Relaxed structures: TaNbO5

In TaNbO5, every Nb atom was replaced by V or Sb. Each began in the structure of TaNbO5, and the atoms and the lattice relaxed within its symmetry.

TaVO5 (P4/nmm), relaxed in PBE (Quantum ESPRESSO):
{"group": "P4/nmm", "origin": 2, "cell": {"a": 6.85, "c": 4.035}, "sites": [["O", "2c", 0.25, 0.25, 0.2371], ["O", "8i", 0.0404, 0.75, 0.2669], ["Ta", "2c", 0.25, 0.25, 0.7859], ["V", "2b", 0.25, 0.75, 0.5]]}

TaSbO5 (Cmcm), relaxed in PBE (Quantum ESPRESSO):
{"group": "Cmcm", "cell": {"a": 3.896, "b": 13.144, "c": 7.71}, "sites": [["O", "4c", 0, 0.0003, 0.25], ["O", "4c", 0, 0.312, 0.25], ["O", "4c", 0, 0.3125, 0.75], ["O", "8f", 0, 0.1476, 0.0014], ["Sb", "4c", 0, 0.1494, 0.75], ["Ta", "4c", 0, 0.1426, 0.25]]}

TaVO5 (P21/m), held on the lattice of TaNbO5, relaxed in PBE (Quantum ESPRESSO) (doubtful):
{"group": "P2_1/m", "cell": {"a": 3.86, "b": 7.748, "c": 6.83, "beta": 105.86}, "sites": [["O", "2e", 0.1898, 0.25, 0.8585], ["O", "2e", 0.1949, 0.75, 0.8666], ["O", "2e", 0.4387, 0.75, 0.5016], ["O", "4f", 0.3492, 0.0138, 0.2073], ["Ta", "2e", 0.3316, 0.75, 0.2091], ["V", "2e", 0.4307, 0.25, 0.2245]]}
